Relaxed structures: Lu2Ge2O7

One point defect at a time was put into Lu2Ge2O7: O vacancy (site 2 of 3); Ge vacancy; Lu vacancy. The perfect cell has 33 atoms. Its lattice was held, and the atoms relaxed.

Lu2Ge2O7 (C2/m), relaxed in r2SCAN:
{"group": "C2/m", "cell": {"a": 6.861, "b": 8.991, "c": 4.953, "beta": 102.36}, "sites": [["Ge", "4i", 0.2311, 0, 0.4084], ["Lu", "4g", 0, 0.3071, 0], ["O", "2c", 0, 0, 0.5], ["O", "4i", 0.0977, 0.5, 0.2748], ["O", "8j", 0.2398, 0.1605, 0.211]]}

Lu2Ge2O7 (C2/m), relaxed in r2SCAN+rVV10:
{"group": "C2/m", "cell": {"a": 6.852, "b": 8.943, "c": 4.938, "beta": 102.2}, "sites": [["Ge", "4i", 0.232, 0, 0.4098], ["Lu", "4g", 0, 0.3062, 0], ["O", "2c", 0, 0, 0.5], ["O", "4i", 0.0971, 0.5, 0.2735], ["O", "8j", 0.2409, 0.1614, 0.2126]]}

A neutral O vacancy (site 2 of 3) in Lu2Ge2O7 (C2/m), 33-atom cell, relaxed in r2SCAN:
32
Lattice="5.7889 0 4.8524 4.5031 -4.4956 -4.8272 4.5031 4.4956 -4.8272" pbc="T T T"
O 8.428 0 -7.481
Ge 10.253 0 -7.454
Ge 6.81 0 -6.863
O 6.506 -1.437 -5.888
O 6.506 1.437 -5.888
Lu 7.896 -2.761 -4.794
Lu 4.526 -1.773 -4.81
Lu 4.526 1.773 -4.81
Lu 7.896 2.761 -4.794
O 5.951 -3.073 -3.794
O 9.359 -1.438 -3.818
O 9.359 1.438 -3.818
O 5.951 3.073 -3.794
O 4.835 0 -3.509
O 11.675 0 -3.529
Ge 9.081 0 -2.843
O 7.363 0 -2.536
Ge 5.707 0 -1.983
O 3.131 0 -1.323
O 9.861 0 -1.284
O 8.787 -3.059 -1.011
O 5.465 -1.439 -1.013
O 5.465 1.439 -1.013
O 8.787 3.059 -1.011
Lu 6.859 -2.706 0.04
Lu 6.859 2.706 0.04
O 8.233 -1.434 1.054
O 8.233 1.434 1.054
O 3.923 0 1.322
Ge 8.023 0 2.038
O 6.395 0 2.68
Ge 4.673 0 2.886

A neutral O vacancy (site 2 of 3) in Lu2Ge2O7 (C2/m), 33-atom cell, relaxed in PBEsol:
32
Lattice="5.7629 0 4.8584 4.4849 -4.4957 -4.8355 4.4849 4.4957 -4.8355" pbc="T T T"
O 8.382 0 -7.528
Ge 10.218 0 -7.468
Ge 6.772 0 -6.869
O 6.475 -1.445 -5.889
O 6.475 1.445 -5.889
Lu 7.863 -2.76 -4.799
Lu 4.507 -1.775 -4.819
Lu 4.507 1.775 -4.819
Lu 7.863 2.76 -4.799
O 5.931 -3.063 -3.805
O 9.324 -1.45 -3.835
O 9.324 1.45 -3.835
O 5.931 3.063 -3.805
O 4.773 0 -3.516
O 11.592 0 -3.532
Ge 9.052 0 -2.858
O 7.312 0 -2.613
Ge 5.669 0 -1.987
O 3.157 0 -1.318
O 9.816 0 -1.278
O 8.746 -3.051 -1.009
O 5.449 -1.45 -1.011
O 5.449 1.45 -1.011
O 8.746 3.051 -1.009
Lu 6.832 -2.708 0.042
Lu 6.832 2.708 0.042
O 8.196 -1.445 1.052
O 8.196 1.445 1.052
O 3.906 0 1.321
Ge 8.013 0 2.04
O 6.394 0 2.74
Ge 4.659 0 2.894

A neutral O vacancy (site 2 of 3) in Lu2Ge2O7 (C2/m), 33-atom cell, relaxed in r2SCAN+rVV10:
32
Lattice="5.7893 0 4.8499 4.4893 -4.4714 -4.8078 4.4893 4.4714 -4.8078" pbc="T T T"
O 8.4 0 -7.477
Ge 10.225 0 -7.405
Ge 6.787 0 -6.843
O 6.485 -1.435 -5.868
O 6.485 1.435 -5.868
Lu 7.879 -2.738 -4.767
Lu 4.51 -1.775 -4.789
Lu 4.51 1.775 -4.789
Lu 7.879 2.738 -4.767
O 5.946 -3.051 -3.76
O 9.346 -1.438 -3.784
O 9.346 1.438 -3.784
O 5.946 3.051 -3.76
O 4.815 0 -3.499
O 11.647 0 -3.506
Ge 9.066 0 -2.813
O 7.344 0 -2.534
Ge 5.688 0 -1.977
O 3.136 0 -1.311
O 9.842 0 -1.254
O 8.769 -3.035 -1.003
O 5.451 -1.44 -1.01
O 5.451 1.44 -1.01
O 8.769 3.035 -1.003
Lu 6.848 -2.689 0.046
Lu 6.848 2.689 0.046
O 8.224 -1.433 1.07
O 8.224 1.433 1.07
O 3.934 0 1.316
Ge 8.022 0 2.054
O 6.401 0 2.719
Ge 4.675 0 2.881

A neutral Ge vacancy in Lu2Ge2O7 (C2/m), 33-atom cell, spin-polarized, relaxed in r2SCAN:
32
Lattice="5.7889 0 4.8524 4.5031 -4.4956 -4.8272 4.5031 4.4956 -4.8272" pbc="T T T"
O 8.403 0 -7.633
Ge 6.813 0 -6.794
O 10.768 0 -6.075
O 6.553 -1.444 -5.834
O 6.553 1.444 -5.834
Lu 7.971 -2.783 -4.8
Lu 7.971 2.783 -4.8
O 9.383 -1.426 -3.803
O 9.383 1.426 -3.803
O 6.081 -2.635 -3.729
O 6.081 2.635 -3.729
O 4.823 0 -3.488
O 11.763 0 -3.48
Ge 9.088 0 -2.83
O 7.417 0 -2.381
Ge 5.725 0 -1.99
O 3.034 0 -1.3
O 9.933 0 -1.296
O 8.818 -3.058 -1.02
O 5.451 -1.403 -0.982
O 5.451 1.403 -0.982
O 8.818 3.058 -1.02
Lu 6.841 -2.744 -0.017
Lu 10.242 -1.741 0.045
Lu 10.242 1.741 0.045
Lu 6.841 2.744 -0.017
O 8.251 -1.439 1.045
O 8.251 1.439 1.045
O 3.8 0 1.355
Ge 8.008 0 2.012
O 6.34 0 2.523
Ge 4.646 0 2.868

A neutral Ge vacancy in Lu2Ge2O7 (C2/m), 33-atom cell, spin-polarized, relaxed in PBEsol:
32
Lattice="5.7629 0 4.8584 4.4849 -4.4957 -4.8355 4.4849 4.4957 -4.8355" pbc="T T T"
O 8.635 0 -7.351
Ge 6.921 0 -6.821
O 10.476 0 -5.953
O 6.524 -1.457 -5.878
O 6.524 1.457 -5.878
Lu 7.924 -2.775 -4.807
Lu 7.924 2.775 -4.807
O 6.027 -2.654 -3.823
O 9.362 -1.457 -3.781
O 9.362 1.457 -3.781
O 6.027 2.654 -3.823
O 4.713 0 -3.505
O 11.795 0 -3.494
Ge 9.023 0 -2.848
O 7.3 0 -2.633
Ge 5.661 0 -2.015
O 3.097 0 -1.304
O 9.819 0 -1.289
O 8.742 -3.054 -1.031
O 5.453 -1.412 -0.988
O 5.453 1.412 -0.988
O 8.742 3.054 -1.031
Lu 6.802 -2.754 -0.003
Lu 10.193 -1.737 0.01
Lu 10.193 1.737 0.01
Lu 6.802 2.754 -0.003
O 8.195 -1.452 1.039
O 8.195 1.452 1.039
O 3.829 0 1.327
Ge 8.009 0 2.017
O 6.367 0 2.672
Ge 4.641 0 2.868

A neutral Ge vacancy in Lu2Ge2O7 (C2/m), 33-atom cell, spin-polarized, relaxed in r2SCAN+rVV10:
32
Lattice="5.7893 0 4.8499 4.4893 -4.4714 -4.8078 4.4893 4.4714 -4.8078" pbc="T T T"
O 8.378 0 -7.642
Ge 6.795 0 -6.782
O 10.737 0 -6.06
O 6.537 -1.44 -5.817
O 6.537 1.44 -5.817
Lu 7.948 -2.761 -4.771
Lu 7.948 2.761 -4.771
O 9.367 -1.424 -3.77
O 9.367 1.424 -3.77
O 6.073 -2.608 -3.677
O 6.073 2.608 -3.677
O 4.812 0 -3.476
O 11.736 0 -3.465
Ge 9.078 0 -2.795
O 7.41 0 -2.329
Ge 5.709 0 -1.978
O 3.022 0 -1.285
O 9.93 0 -1.268
O 8.803 -3.033 -1.011
O 5.429 -1.4 -0.972
O 5.429 1.4 -0.972
O 8.803 3.033 -1.011
Lu 6.83 -2.723 -0.016
Lu 6.83 2.723 -0.016
Lu 10.236 -1.745 0.066
Lu 10.236 1.745 0.066
O 8.247 -1.439 1.058
O 8.247 1.439 1.058
O 3.788 0 1.356
Ge 8.006 0 2.022
O 6.336 0 2.524
Ge 4.642 0 2.861

A neutral Lu vacancy in Lu2Ge2O7 (C2/m), 33-atom cell, spin-polarized, relaxed in r2SCAN:
{"group": "C2", "cell": {"a": 13.203, "b": 8.991, "c": 7.554, "beta": 93.04}, "sites": [["Ge", "4c", 0.0663, 0.3334, 0.2766], ["Ge", "4c", 0.1096, 0.8362, 0.3744], ["Ge", "4c", 0.2102, 0.8251, 0.9909], ["Lu", "2a", 0, 0.6449, 0], ["Lu", "4c", 0.1601, 0.1426, 0.6537], ["Lu", "4c", 0.1637, 0.5288, 0.664], ["O", "2b", 0, 0.8369, 0.5], ["O", "4c", 0.0042, 0.4938, 0.7748], ["O", "4c", 0.0074, 0.1729, 0.7374], ["O", "4c", 0.0863, 0.8253, 0.1428], ["O", "4c", 0.1143, 0.3412, 0.4972], ["O", "4c", 0.1509, 0.6732, 0.8878], ["O", "4c", 0.1765, 0.3215, 0.1549], ["O", "4c", 0.1781, 0.9969, 0.4291], ["O", "4c", 0.1784, 0.6779, 0.4421], ["O", "4c", 0.1889, 0.9962, 0.8811], ["O", "4c", 0.2133, 0.331, 0.8155]]}

A neutral Lu vacancy in Lu2Ge2O7 (C2/m), 33-atom cell, spin-polarized, relaxed in PBEsol:
{"group": "C2", "cell": {"a": 13.19, "b": 8.991, "c": 7.538, "beta": 92.71}, "sites": [["Ge", "4c", 0.0632, 0.3304, 0.2767], ["Ge", "4c", 0.11, 0.8364, 0.3737], ["Ge", "4c", 0.2078, 0.8291, 0.9889], ["Lu", "2a", 0, 0.642, 0], ["Lu", "4c", 0.1603, 0.1417, 0.6564], ["Lu", "4c", 0.1633, 0.529, 0.6618], ["O", "2b", 0, 0.8317, 0.5], ["O", "4c", 0.0068, 0.4931, 0.7739], ["O", "4c", 0.0091, 0.1687, 0.7398], ["O", "4c", 0.0854, 0.8238, 0.1409], ["O", "4c", 0.116, 0.3414, 0.4949], ["O", "4c", 0.1501, 0.6758, 0.8829], ["O", "4c", 0.1691, 0.3222, 0.1395], ["O", "4c", 0.1775, 0.9991, 0.4279], ["O", "4c", 0.1797, 0.6778, 0.4415], ["O", "4c", 0.1903, 0.9992, 0.8788], ["O", "4c", 0.2153, 0.3322, 0.8137]]}

A neutral Lu vacancy in Lu2Ge2O7 (C2/m), 33-atom cell, spin-polarized, relaxed in r2SCAN+rVV10:
{"group": "C2", "cell": {"a": 13.156, "b": 8.943, "c": 7.552, "beta": 93.08}, "sites": [["Ge", "4c", 0.0666, 0.3322, 0.2767], ["Ge", "4c", 0.1094, 0.8366, 0.3731], ["Ge", "4c", 0.2103, 0.8256, 0.9913], ["Lu", "2a", 0, 0.644, 0], ["Lu", "4c", 0.1599, 0.1418, 0.6539], ["Lu", "4c", 0.1632, 0.5295, 0.6634], ["O", "2b", 0, 0.8373, 0.5], ["O", "4c", 0.0041, 0.4935, 0.7743], ["O", "4c", 0.0065, 0.1702, 0.7372], ["O", "4c", 0.0858, 0.8264, 0.1417], ["O", "4c", 0.1141, 0.3407, 0.4976], ["O", "4c", 0.1507, 0.6732, 0.8878], ["O", "4c", 0.1773, 0.3221, 0.1559], ["O", "4c", 0.1781, 0.6771, 0.4399], ["O", "4c", 0.1783, 0.9976, 0.4283], ["O", "4c", 0.1885, 0.9984, 0.8836], ["O", "4c", 0.2129, 0.3312, 0.8151]]}
